Relaxed structures: Co3Ga3Ge

One point defect at a time was put into Co3Ga3Ge: Ga-on-Co antisite; Co-on-Ga antisite; Co-on-Ge antisite. The perfect cell has 28 atoms. Its lattice was held, and the atoms relaxed.

Co3Ga3Ge (R-3m), spin-polarized, relaxed in r2SCAN+rVV10:
{"group": "R-3m", "cell": {"a": 7.941, "c": 4.932}, "sites": [["Co", "9d", 0, 0.5, 0.5], ["Ga", "9e", 0, 0.5, 0], ["Ge", "3a", 0, 0, 0]]}

A neutral Ga-on-Co antisite in Co3Ga3Ge (R-3m), 28-atom cell, spin-polarized, relaxed in r2SCAN:
{"group": "C2/m", "cell": {"a": 13.795, "b": 7.965, "c": 8.044, "beta": 124.87}, "sites": [["Co", "2c", 0, 0, 0.5], ["Co", "4e", 0.25, 0.25, 0], ["Co", "4f", 0.25, 0.25, 0.5], ["Co", "4i", 0.2496, 0, 0.2526], ["Co", "8j", 0.0011, 0.2534, 0.7538], ["Ga", "2b", 0, 0.5, 0], ["Ga", "4i", 0.1254, 0.5, 0.3904], ["Ga", "4i", 0.1258, 0, 0.8721], ["Ga", "8j", 0.126, 0.2359, 0.1262], ["Ga", "8j", 0.1266, 0.2441, 0.6259], ["Ge", "4i", 0.1249, 0, 0.3785], ["Ge", "4i", 0.1256, 0.5, 0.8534]]}

A neutral Ga-on-Co antisite in Co3Ga3Ge (R-3m), 28-atom cell, spin-polarized, relaxed in PBEsol:
{"group": "C2/m", "cell": {"a": 13.749, "b": 7.938, "c": 8.011, "beta": 124.9}, "sites": [["Co", "2c", 0, 0, 0.5], ["Co", "4e", 0.25, 0.25, 0], ["Co", "4f", 0.25, 0.25, 0.5], ["Co", "4i", 0.2487, 0, 0.2525], ["Co", "8j", 0.0003, 0.2479, 0.7467], ["Ga", "2b", 0, 0.5, 0], ["Ga", "4i", 0.124, 0.5, 0.3886], ["Ga", "4i", 0.1268, 0, 0.8728], ["Ga", "8j", 0.1241, 0.2368, 0.1239], ["Ga", "8j", 0.1279, 0.2437, 0.6274], ["Ge", "4i", 0.1244, 0.5, 0.8527], ["Ge", "4i", 0.1253, 0, 0.3791]]}

A neutral Ga-on-Co antisite in Co3Ga3Ge (R-3m), 28-atom cell, spin-polarized, relaxed in r2SCAN+rVV10:
{"group": "C2/m", "cell": {"a": 13.754, "b": 7.941, "c": 8.017, "beta": 124.88}, "sites": [["Co", "2b", 0, 0.5, 0], ["Co", "4e", 0.25, 0.25, 0], ["Co", "4f", 0.25, 0.25, 0.5], ["Co", "4i", 0.2494, 0.5, 0.7524], ["Co", "8j", 0.001, 0.2469, 0.2532], ["Ga", "2c", 0, 0, 0.5], ["Ga", "4i", 0.1254, 0, 0.89], ["Ga", "4i", 0.1257, 0.5, 0.3723], ["Ga", "8j", 0.1258, 0.2637, 0.626], ["Ga", "8j", 0.1267, 0.2558, 0.1259], ["Ge", "4i", 0.1248, 0.5, 0.8781], ["Ge", "4i", 0.1255, 0, 0.3535]]}

A neutral Co-on-Ga antisite in Co3Ga3Ge (R-3m), 28-atom cell, spin-polarized, relaxed in r2SCAN:
{"group": "C2/m", "cell": {"a": 13.795, "b": 7.965, "c": 8.044, "beta": 124.87}, "sites": [["Co", "2a", 0, 0, 0], ["Co", "4i", 0.1251, 0.5, 0.8742], ["Co", "4i", 0.1255, 0, 0.3762], ["Co", "8j", 0.1248, 0.2499, 0.625], ["Co", "8j", 0.125, 0.2503, 0.1251], ["Ga", "2d", 0, 0.5, 0.5], ["Ga", "4e", 0.25, 0.25, 0], ["Ga", "4f", 0.25, 0.25, 0.5], ["Ga", "4i", 0.2493, 0.5, 0.2501], ["Ga", "8j", 0.0024, 0.243, 0.7551], ["Ge", "2b", 0, 0.5, 0], ["Ge", "2c", 0, 0, 0.5], ["Ge", "4i", 0.2456, 0, 0.2419]]}

A neutral Co-on-Ga antisite in Co3Ga3Ge (R-3m), 28-atom cell, spin-polarized, relaxed in PBEsol:
{"group": "C2/m", "cell": {"a": 13.749, "b": 7.938, "c": 8.011, "beta": 124.9}, "sites": [["Co", "2a", 0, 0, 0], ["Co", "4i", 0.125, 0.5, 0.8723], ["Co", "4i", 0.1266, 0, 0.3798], ["Co", "8j", 0.1242, 0.2504, 0.6244], ["Co", "8j", 0.1255, 0.2526, 0.1256], ["Ga", "2d", 0, 0.5, 0.5], ["Ga", "4e", 0.25, 0.25, 0], ["Ga", "4f", 0.25, 0.25, 0.5], ["Ga", "4i", 0.2495, 0.5, 0.2497], ["Ga", "8j", 0.0042, 0.2369, 0.7598], ["Ge", "2b", 0, 0.5, 0], ["Ge", "2c", 0, 0, 0.5], ["Ge", "4i", 0.2384, 0, 0.23]]}

A neutral Co-on-Ga antisite in Co3Ga3Ge (R-3m), 28-atom cell, spin-polarized, relaxed in r2SCAN+rVV10:
{"group": "C2/m", "cell": {"a": 13.754, "b": 7.941, "c": 8.017, "beta": 124.88}, "sites": [["Co", "2d", 0, 0.5, 0.5], ["Co", "4i", 0.1251, 0, 0.3742], ["Co", "4i", 0.1255, 0.5, 0.8761], ["Co", "8j", 0.1248, 0.25, 0.125], ["Co", "8j", 0.1249, 0.2497, 0.6251], ["Ga", "2a", 0, 0, 0], ["Ga", "4e", 0.25, 0.25, 0], ["Ga", "4f", 0.25, 0.25, 0.5], ["Ga", "4i", 0.2493, 0, 0.7502], ["Ga", "8j", 0.0024, 0.2569, 0.2549], ["Ge", "2b", 0, 0.5, 0], ["Ge", "2c", 0, 0, 0.5], ["Ge", "4i", 0.2455, 0.5, 0.7418]]}

A neutral Co-on-Ge antisite in Co3Ga3Ge (R-3m), 28-atom cell, spin-polarized, relaxed in r2SCAN:
{"group": "R-3m", "cell": {"a": 7.965, "c": 19.799}, "sites": [["Co", "3a", 0, 0, 0], ["Co", "18h", 0.0018, 0.5009, 0.1256], ["Co", "18h", 0.0056, 0.5028, 0.3754], ["Ga", "9d", 0, 0.5, 0.5], ["Ga", "9e", 0, 0.5, 0], ["Ga", "18h", 0.0134, 0.5067, 0.7492], ["Ge", "3b", 0, 0, 0.5], ["Ge", "6c", 0, 0, 0.2499]]}

A neutral Co-on-Ge antisite in Co3Ga3Ge (R-3m), 28-atom cell, spin-polarized, relaxed in PBEsol:
{"group": "R-3m", "cell": {"a": 7.938, "c": 19.711}, "sites": [["Co", "3a", 0, 0, 0], ["Co", "18h", 0.0036, 0.5018, 0.1258], ["Co", "18h", 0.0087, 0.5044, 0.376], ["Ga", "9d", 0, 0.5, 0.5], ["Ga", "9e", 0, 0.5, 0], ["Ga", "18h", 0.0229, 0.5115, 0.7485], ["Ge", "3b", 0, 0, 0.5], ["Ge", "6c", 0, 0, 0.2498]]}

A neutral Co-on-Ge antisite in Co3Ga3Ge (R-3m), 28-atom cell, spin-polarized, relaxed in r2SCAN+rVV10:
{"group": "R-3m", "cell": {"a": 7.941, "c": 19.728}, "sites": [["Co", "3a", 0, 0, 0], ["Co", "18h", 0.0018, 0.5009, 0.1255], ["Co", "18h", 0.0054, 0.5027, 0.3754], ["Ga", "9d", 0, 0.5, 0.5], ["Ga", "9e", 0, 0.5, 0], ["Ga", "18h", 0.0133, 0.5067, 0.7492], ["Ge", "3b", 0, 0, 0.5], ["Ge", "6c", 0, 0, 0.2499]]}
